Relaxed structures: LiS8

Hydrostatic pressure was applied to LiS8. The atoms and the lattice relaxed at each pressure.

LiS8 (P-1), relaxed in SCAN+rVV10 (VASP) (doubtful: the cells may differ in a second way, such as a distortion that only some of them made, so their differences needn't come from the stated change):
{"group": "P-1", "cell": {"a": 5.16, "b": 6.373, "c": 6.491, "alpha": 69.96, "beta": 74.43, "gamma": 72.19}, "sites": [["Li", "1f", 0.5, 0, 0.5], ["S", "2i", 0.1918, 0.751, 0.7759], ["S", "2i", 0.1921, 0.6767, 0.21], ["S", "2i", 0.1981, 0.2645, 0.7253], ["S", "2i", 0.2006, 0.1481, 0.1789]]}

LiS8 (P-1), relaxed in optB88-vdW (SIESTA) (doubtful: the cells may differ in a second way, such as a distortion that only some of them made, so their differences needn't come from the stated change):
{"group": "P-1", "cell": {"a": 5.135, "b": 6.401, "c": 6.593, "alpha": 67.41, "beta": 75.59, "gamma": 72.1}, "sites": [["Li", "1f", 0.5, 0, 0.5], ["S", "2i", 0.2002, 0.6809, 0.238], ["S", "2i", 0.2017, 0.2612, 0.7141], ["S", "2i", 0.2023, 0.1568, 0.1757], ["S", "2i", 0.203, 0.7359, 0.7845]]}

LiS8 (P-1), at 1.5 GPa, relaxed in rVV10 (our DFT code):
{"group": "P-1", "cell": {"a": 5.126, "b": 6.295, "c": 6.385, "alpha": 74.92, "beta": 71.51, "gamma": 72.57}, "sites": [["Li", "1b", 0, 0, 0.5], ["S", "2i", 0.2863, 0.3035, 0.3352], ["S", "2i", 0.2936, 0.3104, 0.8602], ["S", "2i", 0.3011, 0.7695, 0.207], ["S", "2i", 0.3053, 0.7813, 0.7583]]}

LiS8 (P-1), at 1.5 GPa, relaxed in LDA (VASP):
{"group": "P-1", "cell": {"a": 4.937, "b": 6.043, "c": 6.174, "alpha": 75.95, "beta": 71.57, "gamma": 72.68}, "sites": [["Li", "1b", 0, 0, 0.5], ["S", "2i", 0.2787, 0.3103, 0.3358], ["S", "2i", 0.2831, 0.3139, 0.8688], ["S", "2i", 0.3013, 0.7718, 0.2007], ["S", "2i", 0.303, 0.7817, 0.7601]]}

LiS8 (P-1), at 1.5 GPa, relaxed in r2SCAN+D3(BJ) (our DFT code):
{"group": "P-1", "cell": {"a": 5.101, "b": 6.229, "c": 6.305, "alpha": 74.39, "beta": 71.22, "gamma": 71.87}, "sites": [["Li", "1b", 0, 0, 0.5], ["S", "2i", 0.2881, 0.2974, 0.3223], ["S", "2i", 0.2936, 0.3207, 0.861], ["S", "2i", 0.3027, 0.7609, 0.2096], ["S", "2i", 0.3056, 0.7936, 0.7685]]}

LiS8 (P-1), at 1.5 GPa, relaxed in SCAN+rVV10 (VASP):
{"group": "P-1", "cell": {"a": 5.083, "b": 6.205, "c": 6.31, "alpha": 75.03, "beta": 71.52, "gamma": 72.35}, "sites": [["Li", "1b", 0, 0, 0.5], ["S", "2i", 0.2847, 0.3068, 0.3298], ["S", "2i", 0.2955, 0.3158, 0.863], ["S", "2i", 0.3025, 0.7678, 0.2032], ["S", "2i", 0.3101, 0.7804, 0.7595]]}

LiS8 (P-1), at 1.5 GPa, relaxed in HSE06+D3(BJ) (our DFT code):
{"group": "P-1", "cell": {"a": 5.019, "b": 6.081, "c": 6.197, "alpha": 75.38, "beta": 71.93, "gamma": 72.26}, "sites": [["Li", "1b", 0, 0, 0.5], ["S", "2i", 0.2815, 0.315, 0.3379], ["S", "2i", 0.2902, 0.3294, 0.8573], ["S", "2i", 0.3044, 0.7668, 0.2045], ["S", "2i", 0.3096, 0.7714, 0.7553]]}

LiS8 (P-1), at 3 GPa, relaxed in rVV10 (our DFT code):
{"group": "P-1", "cell": {"a": 5.052, "b": 6.189, "c": 6.304, "alpha": 75.76, "beta": 71.77, "gamma": 72.91}, "sites": [["Li", "1b", 0, 0, 0.5], ["S", "2i", 0.2823, 0.3074, 0.3409], ["S", "2i", 0.2891, 0.3067, 0.8628], ["S", "2i", 0.3011, 0.7746, 0.2036], ["S", "2i", 0.3047, 0.7792, 0.7541]]}

LiS8 (P-1), at 3 GPa, relaxed in LDA (VASP):
{"group": "P-1", "cell": {"a": 4.866, "b": 5.93, "c": 6.098, "alpha": 77.61, "beta": 72.13, "gamma": 73.52}, "sites": [["Li", "1b", 0, 0, 0.5], ["S", "2i", 0.2749, 0.3163, 0.3435], ["S", "2i", 0.2799, 0.3073, 0.8721], ["S", "2i", 0.3013, 0.778, 0.1949], ["S", "2i", 0.3032, 0.7754, 0.7531]]}

LiS8 (P-1), at 3 GPa, relaxed in r2SCAN+D3(BJ) (our DFT code):
{"group": "P-1", "cell": {"a": 5.021, "b": 6.107, "c": 6.228, "alpha": 75.41, "beta": 71.51, "gamma": 72.35}, "sites": [["Li", "1b", 0, 0, 0.5], ["S", "2i", 0.2822, 0.3073, 0.335], ["S", "2i", 0.2886, 0.317, 0.8641], ["S", "2i", 0.3032, 0.7689, 0.2038], ["S", "2i", 0.3067, 0.7842, 0.7589]]}

LiS8 (P-1), at 3 GPa, relaxed in SCAN+rVV10 (VASP):
{"group": "P-1", "cell": {"a": 5.018, "b": 6.108, "c": 6.23, "alpha": 75.57, "beta": 71.59, "gamma": 72.51}, "sites": [["Li", "1b", 0, 0, 0.5], ["S", "2i", 0.2809, 0.3105, 0.3369], ["S", "2i", 0.2911, 0.3139, 0.8652], ["S", "2i", 0.3026, 0.7725, 0.2], ["S", "2i", 0.3097, 0.779, 0.7554]]}

LiS8 (P-1), at 3 GPa, relaxed in HSE06+D3(BJ) (our DFT code):
{"group": "P-1", "cell": {"a": 4.943, "b": 5.978, "c": 6.109, "alpha": 76.02, "beta": 71.7, "gamma": 72.57}, "sites": [["Li", "1b", 0, 0, 0.5], ["S", "2i", 0.2798, 0.3102, 0.3368], ["S", "2i", 0.2848, 0.3198, 0.866], ["S", "2i", 0.3037, 0.7682, 0.202], ["S", "2i", 0.3057, 0.784, 0.7589]]}

LiS8 (P-1), at 4.5 GPa, relaxed in rVV10 (our DFT code):
{"group": "P-1", "cell": {"a": 4.989, "b": 6.093, "c": 6.237, "alpha": 76.73, "beta": 72.07, "gamma": 73.29}, "sites": [["Li", "1b", 0, 0, 0.5], ["S", "2i", 0.2791, 0.3106, 0.3457], ["S", "2i", 0.2855, 0.3037, 0.8652], ["S", "2i", 0.3011, 0.7785, 0.2003], ["S", "2i", 0.3043, 0.7774, 0.7503]]}

LiS8 (P-1), at 4.5 GPa, relaxed in LDA (VASP):
{"group": "P-1", "cell": {"a": 4.802, "b": 5.813, "c": 6.029, "alpha": 79.77, "beta": 72.85, "gamma": 74.69}, "sites": [["Li", "1b", 0, 0, 0.5], ["S", "2i", 0.2739, 0.3214, 0.3516], ["S", "2i", 0.2775, 0.2995, 0.876], ["S", "2i", 0.3013, 0.7822, 0.1895], ["S", "2i", 0.3018, 0.7677, 0.7458]]}

LiS8 (P-1), at 4.5 GPa, relaxed in r2SCAN+D3(BJ) (our DFT code):
{"group": "P-1", "cell": {"a": 4.959, "b": 6.018, "c": 6.162, "alpha": 76.21, "beta": 71.76, "gamma": 72.72}, "sites": [["Li", "1b", 0, 0, 0.5], ["S", "2i", 0.2791, 0.3105, 0.3399], ["S", "2i", 0.2855, 0.3135, 0.8664], ["S", "2i", 0.3028, 0.7732, 0.2005], ["S", "2i", 0.3063, 0.7818, 0.755]]}

LiS8 (P-1), at 4.5 GPa, relaxed in SCAN+rVV10 (VASP):
{"group": "P-1", "cell": {"a": 4.96, "b": 6.024, "c": 6.166, "alpha": 76.26, "beta": 71.86, "gamma": 72.79}, "sites": [["Li", "1b", 0, 0, 0.5], ["S", "2i", 0.2787, 0.312, 0.3393], ["S", "2i", 0.287, 0.3134, 0.8654], ["S", "2i", 0.3033, 0.7738, 0.1995], ["S", "2i", 0.3086, 0.7797, 0.7535]]}

LiS8 (P-1), at 4.5 GPa, relaxed in HSE06+D3(BJ) (our DFT code):
{"group": "P-1", "cell": {"a": 4.877, "b": 5.872, "c": 6.048, "alpha": 77.62, "beta": 72.2, "gamma": 73.25}, "sites": [["Li", "1b", 0, 0, 0.5], ["S", "2i", 0.2762, 0.3143, 0.3431], ["S", "2i", 0.2819, 0.3156, 0.8698], ["S", "2i", 0.3032, 0.773, 0.1959], ["S", "2i", 0.306, 0.7803, 0.753]]}

LiS8 (P-1), at 6 GPa, relaxed in rVV10 (our DFT code):
{"group": "P-1", "cell": {"a": 4.925, "b": 5.975, "c": 6.178, "alpha": 78.81, "beta": 72.67, "gamma": 74.24}, "sites": [["Li", "1b", 0, 0, 0.5], ["S", "2i", 0.2776, 0.3151, 0.3534], ["S", "2i", 0.2833, 0.2977, 0.8702], ["S", "2i", 0.3008, 0.7827, 0.1942], ["S", "2i", 0.3031, 0.7716, 0.7434]]}

LiS8 (P-1), at 6 GPa, relaxed in LDA (VASP):
{"group": "P-1", "cell": {"a": 4.757, "b": 5.729, "c": 5.979, "alpha": 80.94, "beta": 73.16, "gamma": 75.25}, "sites": [["Li", "1b", 0, 0, 0.5], ["S", "2i", 0.2731, 0.3234, 0.3569], ["S", "2i", 0.2748, 0.2969, 0.8776], ["S", "2i", 0.3003, 0.7656, 0.7419], ["S", "2i", 0.3016, 0.7837, 0.1876]]}

LiS8 (P-1), at 6 GPa, relaxed in r2SCAN+D3(BJ) (our DFT code):
{"group": "P-1", "cell": {"a": 4.898, "b": 5.908, "c": 6.102, "alpha": 78.0, "beta": 72.34, "gamma": 73.56}, "sites": [["Li", "1b", 0, 0, 0.5], ["S", "2i", 0.2766, 0.315, 0.347], ["S", "2i", 0.2829, 0.3087, 0.8706], ["S", "2i", 0.3027, 0.7776, 0.1946], ["S", "2i", 0.3061, 0.7769, 0.7484]]}

LiS8 (P-1), at 6 GPa, relaxed in SCAN+rVV10 (VASP):
{"group": "P-1", "cell": {"a": 4.9, "b": 5.907, "c": 6.102, "alpha": 78.32, "beta": 72.44, "gamma": 73.83}, "sites": [["Li", "1b", 0, 0, 0.5], ["S", "2i", 0.2775, 0.3157, 0.3488], ["S", "2i", 0.2832, 0.3083, 0.8709], ["S", "2i", 0.3049, 0.7771, 0.1942], ["S", "2i", 0.3076, 0.7747, 0.7462]]}

LiS8 (P-1), at 6 GPa, relaxed in HSE06+D3(BJ) (our DFT code):
{"group": "P-1", "cell": {"a": 4.818, "b": 5.766, "c": 5.995, "alpha": 79.28, "beta": 72.82, "gamma": 74.17}, "sites": [["Li", "1b", 0, 0, 0.5], ["S", "2i", 0.2746, 0.3196, 0.35], ["S", "2i", 0.2798, 0.3097, 0.8729], ["S", "2i", 0.3031, 0.7778, 0.1908], ["S", "2i", 0.3053, 0.773, 0.7464]]}

LiS8 (P-1), at 6 GPa, relaxed in optB88-vdW (SIESTA):
{"group": "P-1", "cell": {"a": 4.889, "b": 5.843, "c": 6.142, "alpha": 82.14, "beta": 73.63, "gamma": 76.18}, "sites": [["Li", "1b", 0, 0, 0.5], ["S", "2i", 0.2765, 0.3231, 0.3637], ["S", "2i", 0.2783, 0.2867, 0.8776], ["S", "2i", 0.2996, 0.7612, 0.7361], ["S", "2i", 0.3009, 0.787, 0.1849]]}
